Relaxed structures: Ge3Si5

One point defect at a time was put into Ge3Si5: Si vacancy (site 1 of 5); Ge-on-Si antisite (site 1 of 5); Ge-on-Si antisite (site 2 of 5). The perfect cell has 32 atoms. Its lattice was held, and the atoms relaxed.

Ge3Si5 (Cm), relaxed in PBEsol (GPAW):
{"group": "Cm", "cell": {"a": 12.961, "b": 3.911, "c": 6.762, "beta": 100.02}, "sites": [["Ge", "2a", 0.1879, 0, 0.0609], ["Ge", "2a", 0.3735, 0.5, 0.6294], ["Ge", "2a", 0.4386, 0.5, 0.3098], ["Si", "2a", 0.123, 0.5, 0.8713], ["Si", "2a", 0.127, 0, 0.3788], ["Si", "2a", 0.1848, 0.5, 0.5629], ["Si", "2a", 0.3764, 0, 0.1209], ["Si", "2a", 0.4388, 0, 0.8159]]}

A neutral Si vacancy (site 1 of 5) in Ge3Si5 (Cm), 32-atom cell, relaxed in PBEsol (GPAW):
31
Lattice="-5.3032 -1.9557 -6.6593 -6.4807 5.8672 -0.0008 7.6582 1.9557 -6.6576" pbc="T T T"
Si 0.608 1.966 -12.542
Ge 1.188 -0.005 -11.277
Si -2.919 5.82 -10.893
Si -2.934 1.968 -10.818
Si 4.072 1.92 -9.587
Si -2.421 3.903 -9.554
Si -2.38 0.028 -9.533
Ge 0.003 0.039 -9.102
Ge -0.056 3.925 -9.136
Si 0.612 1.99 -7.852
Si -5.888 3.902 -7.9
Si 0.674 5.875 -7.944
Si -3.632 0.075 -7.49
Si 2.945 1.905 -7.482
Si -3.55 3.869 -7.459
Ge -9.442 3.811 -6.452
Ge 3.532 3.949 -6.321
Ge -2.922 5.826 -6.166
Ge -2.971 1.971 -6.025
Si -7.06 3.922 -5.867
Si -0.508 5.847 -5.9
Si -0.527 1.921 -5.788
Ge -6.455 1.959 -4.586
Ge -0.009 3.919 -4.564
Ge 0.163 -0.067 -4.529
Si -3.879 5.704 -3.898
Si -4.162 2.122 -3.781
Ge -1.542 4.087 -2.603
Ge -1.201 0.024 -2.482
Si -0.696 2.084 -1.319
Si -4.601 3.751 -1.322

A neutral Ge-on-Si antisite (site 1 of 5) in Ge3Si5 (Cm), 32-atom cell, relaxed in PBEsol (GPAW):
32
Lattice="-5.3032 -1.9557 -6.6593 -6.4807 5.8672 -0.0008 7.6582 1.9557 -6.6576" pbc="T T T"
Si 0.608 1.953 -12.515
Ge 1.197 0.002 -11.254
Si -2.922 1.958 -10.792
Si -2.926 5.866 -10.789
Si -2.394 0.005 -9.57
Si 4.088 1.951 -9.568
Si -2.392 3.912 -9.568
Ge -0.027 0 -9.129
Ge -0.025 3.912 -9.126
Si 0.597 1.955 -7.885
Si -5.874 3.917 -7.882
Si 0.592 5.868 -7.878
Si -3.551 -0.009 -7.517
Si 2.92 1.96 -7.521
Si -3.554 3.917 -7.515
Ge -2.942 1.953 -6.265
Ge -2.94 5.875 -6.26
Ge -9.417 3.912 -6.242
Ge 3.539 3.905 -6.246
Si -0.573 1.959 -5.856
Si -7.044 3.909 -5.854
Si -0.572 5.87 -5.849
Ge 0.009 0.004 -4.6
Ge -6.468 1.949 -4.6
Ge 0.025 3.912 -4.601
Si -4.111 1.925 -4.16
Si -4.115 5.898 -4.159
Ge -3.571 3.911 -2.911
Ge -1.202 0 -2.468
Ge -1.164 3.911 -2.462
Si -0.569 1.95 -1.222
Si -4.753 3.911 -0.822

A neutral Ge-on-Si antisite (site 2 of 5) in Ge3Si5 (Cm), 32-atom cell, relaxed in PBEsol (GPAW):
32
Lattice="-5.3032 -1.9557 -6.6593 -6.4807 5.8672 -0.0008 7.6582 1.9557 -6.6576" pbc="T T T"
Si 0.602 1.961 -12.516
Ge 1.156 0 -11.262
Si -2.926 1.951 -10.794
Ge -2.926 5.867 -10.796
Si -2.397 -0.002 -9.572
Si 4.096 1.988 -9.546
Si -2.381 3.88 -9.548
Ge -0.033 -0.001 -9.122
Ge -0.017 3.907 -9.122
Si 0.606 1.953 -7.882
Si -5.876 3.909 -7.889
Si 0.596 5.87 -7.885
Si -3.556 0.007 -7.521
Si 2.926 1.958 -7.504
Si -3.557 3.903 -7.51
Ge -9.402 3.912 -6.289
Ge 3.534 3.921 -6.252
Ge -2.943 5.862 -6.255
Ge -2.936 1.952 -6.248
Si -0.563 1.957 -5.853
Si -7.039 3.911 -5.859
Si -0.573 5.862 -5.856
Ge 0.017 0 -4.597
Ge -6.464 1.955 -4.597
Ge 0.018 3.912 -4.593
Si -4.104 1.961 -4.137
Si -4.104 5.867 -4.138
Si -3.572 3.913 -2.917
Ge -1.198 0.006 -2.465
Ge -1.205 3.91 -2.468
Si -0.575 1.959 -1.222
Si -4.738 3.911 -0.869
